Relaxed structures: NaBeSb

In NaBeSb, one Sb atom in 8 was replaced by Si, Ge or Se. All runs used one cell of 24 atoms, in which the atoms and the lattice relaxed.

NaBeSb (P63/mmc), relaxed in vdW-DF3-opt1 (Quantum ESPRESSO):
{"group": "P6_3/mmc", "cell": {"a": 4.14, "c": 9.098}, "sites": [["Be", "2d", "1/3", "2/3", 0.75], ["Na", "2a", 0, 0, 0], ["Sb", "2c", "1/3", "2/3", 0.25]]}

Si substituting for Sb in NaBeSb (P63/mmc), 1 in 8, spin-polarized, relaxed in r2SCAN (VASP):
{"group": "P-6m2", "cell": {"a": 8.241, "c": 9.233}, "sites": [["Be", "1a", 0, 0, 0], ["Be", "1f", "2/3", "1/3", 0.5], ["Be", "3j", 0.5003, 0.0007, 0], ["Be", "3k", 0.1569, 0.3138, 0.5], ["Na", "2h", "1/3", "2/3", 0.2537], ["Na", "6n", 0.3238, 0.1619, 0.2585], ["Sb", "1e", "2/3", "1/3", 0], ["Sb", "3j", 0.1667, 0.3333, 0], ["Sb", "3k", 0.0021, 0.501, 0.5], ["Si", "1b", 0, 0, 0.5]]}

Si substituting for Sb in NaBeSb (P63/mmc), 1 in 8, spin-polarized, relaxed in PBEsol (VASP):
{"group": "P-6m2", "cell": {"a": 8.205, "c": 9.159}, "sites": [["Be", "1a", 0, 0, 0], ["Be", "1f", "2/3", "1/3", 0.5], ["Be", "3j", 0.5003, 0.0005, 0], ["Be", "3k", 0.1572, 0.3145, 0.5], ["Na", "2h", "1/3", "2/3", 0.2535], ["Na", "6n", 0.324, 0.162, 0.2588], ["Sb", "1e", "2/3", "1/3", 0], ["Sb", "3j", 0.1667, 0.3333, 0], ["Sb", "3k", 0.0024, 0.5012, 0.5], ["Si", "1b", 0, 0, 0.5]]}

Ge substituting for Sb in NaBeSb (P63/mmc), 1 in 8, spin-polarized, relaxed in r2SCAN (VASP):
{"group": "P-6m2", "cell": {"a": 8.252, "c": 9.227}, "sites": [["Be", "1a", 0, 0, 0], ["Be", "1f", "2/3", "1/3", 0.5], ["Be", "3j", 0.5003, 0.0006, 0], ["Be", "3k", 0.1582, 0.3164, 0.5], ["Ge", "1b", 0, 0, 0.5], ["Na", "2h", "1/3", "2/3", 0.2536], ["Na", "6n", 0.3251, 0.1625, 0.2576], ["Sb", "1e", "2/3", "1/3", 0], ["Sb", "3j", 0.1666, 0.3332, 0], ["Sb", "3k", 0.0017, 0.5008, 0.5]]}

Ge substituting for Sb in NaBeSb (P63/mmc), 1 in 8, spin-polarized, relaxed in PBEsol (VASP):
{"group": "P-6m2", "cell": {"a": 8.214, "c": 9.158}, "sites": [["Be", "1a", 0, 0, 0], ["Be", "1f", "2/3", "1/3", 0.5], ["Be", "3j", 0.5002, 0.0005, 0], ["Be", "3k", 0.1584, 0.3167, 0.5], ["Ge", "1b", 0, 0, 0.5], ["Na", "2h", "1/3", "2/3", 0.2535], ["Na", "6n", 0.3249, 0.1624, 0.2584], ["Sb", "1e", "2/3", "1/3", 0], ["Sb", "3j", 0.1667, 0.3333, 0], ["Sb", "3k", 0.002, 0.501, 0.5]]}

Se substituting for Sb in NaBeSb (P63/mmc), 1 in 8, relaxed in r2SCAN (VASP):
{"group": "P-6m2", "cell": {"a": 8.228, "c": 9.332}, "sites": [["Be", "1a", 0, 0, 0], ["Be", "1f", "2/3", "1/3", 0.5], ["Be", "3j", 0.0006, 0.5003, 0], ["Be", "3k", 0.1624, 0.3249, 0.5], ["Na", "2h", "1/3", "2/3", 0.2482], ["Na", "6n", 0.3374, 0.1687, 0.245], ["Sb", "1e", "2/3", "1/3", 0], ["Sb", "3j", 0.1666, 0.3332, 0], ["Sb", "3k", 0.5006, 0.0012, 0.5], ["Se", "1b", 0, 0, 0.5]]}

Se substituting for Sb in NaBeSb (P63/mmc), 1 in 8, relaxed in PBEsol (VASP):
{"group": "P-6m2", "cell": {"a": 8.19, "c": 9.284}, "sites": [["Be", "1a", 0, 0, 0], ["Be", "1f", "2/3", "1/3", 0.5], ["Be", "3j", 0.0005, 0.5003, 0], ["Be", "3k", 0.1619, 0.3238, 0.5], ["Na", "2h", "1/3", "2/3", 0.2493], ["Na", "6n", 0.337, 0.1685, 0.2458], ["Sb", "1e", "2/3", "1/3", 0], ["Sb", "3j", 0.1666, 0.3333, 0], ["Sb", "3k", 0.5005, 0.001, 0.5], ["Se", "1b", 0, 0, 0.5]]}

Se substituting for Sb in NaBeSb (P63/mmc), 1 in 8, relaxed in vdW-DF3-opt1 (Quantum ESPRESSO):
{"group": "P-6m2", "cell": {"a": 8.187, "c": 9.201}, "sites": [["Be", "1a", 0, 0, 0], ["Be", "1f", "2/3", "1/3", 0.5], ["Be", "3j", 0.0005, 0.5002, 0], ["Be", "3k", 0.1625, 0.3251, 0.5], ["Na", "2h", "1/3", "2/3", 0.2493], ["Na", "6n", 0.3363, 0.1682, 0.2461], ["Sb", "1e", "2/3", "1/3", 0], ["Sb", "3j", 0.1666, 0.3333, 0], ["Sb", "3k", 0.5006, 0.0012, 0.5], ["Se", "1b", 0, 0, 0.5]]}
